Relaxed structures: Hf3ZrO8

One point defect at a time was put into Hf3ZrO8: O vacancy (next to 2 Hf); Hf interstitial. The perfect cell has 24 atoms. Its lattice was held, and the atoms relaxed.

Hf3ZrO8 (P-42m), relaxed in PBE (VASP):
{"group": "P-42m", "cell": {"a": 5.087, "c": 5.241}, "sites": [["Hf", "1a", 0, 0, 0], ["Hf", "2f", 0, 0.5, 0.5], ["O", "4n", 0.2478, 0.2478, 0.8044], ["O", "4n", 0.2511, 0.2511, 0.3064], ["Zr", "1d", 0.5, 0.5, 0]]}

A neutral O vacancy (next to 2 Hf) in Hf3ZrO8 (P-42m), 24-atom cell, relaxed in PBE (VASP):
23
Lattice="-5.0872 5.0872 0 -5.0872 -5.0872 0 5.0872 0 5.2415" pbc="T T T"
Hf -5.107 -0.02 0.021
Hf -0.011 -0.011 0.004
Zr -2.547 2.54 0
O -3.824 -3.824 1.048
O -6.357 -1.27 1.016
O -1.266 -1.266 1.036
O -3.828 1.259 0.982
O -3.804 -1.281 1.606
O -6.368 1.283 1.606
O -1.264 1.254 1.611
O -3.833 3.823 1.611
Hf -2.536 -0.014 2.596
Hf -5.101 2.551 2.596
Hf 2.51 0.034 2.655
Hf 0.034 2.51 2.655
O -1.268 -1.268 3.64
O -3.796 1.291 3.634
O -1.28 3.807 3.633
O -1.316 -3.869 4.209
O -3.869 -1.316 4.209
O 1.309 -1.172 4.212
O -1.172 1.309 4.212
Zr -2.531 2.556 5.222

A neutral Hf interstitial in Hf3ZrO8 (P-42m), 24-atom cell, relaxed in PBE (VASP):
25
Lattice="-5.0872 5.0872 0 -5.0872 -5.0872 0 5.0872 0 5.2415" pbc="T T T"
Zr -2.544 2.544 0.004
Hf -5.087 0 0.103
Hf 0 0 0.101
Hf -2.544 -2.544 0.215
O -3.776 -3.776 1.279
O -6.394 -1.307 1.255
O -1.312 -1.312 1.279
O -3.781 1.307 1.255
O -3.869 -1.219 1.54
O -6.306 1.219 1.54
O -1.177 1.177 1.583
O -3.911 3.911 1.583
Hf -2.541 -4.943 2.725
Hf -4.943 -2.541 2.725
Hf -0.144 -2.546 2.725
Hf -2.546 -0.144 2.725
Zr -2.544 2.544 2.716
O -1.196 -1.196 3.899
O -3.905 1.182 3.875
O 1.196 1.196 3.899
O -1.182 3.905 3.875
O -1.3 -3.787 4.156
O -3.787 -1.3 4.156
O 1.325 -1.325 4.22
O -1.325 1.325 4.22
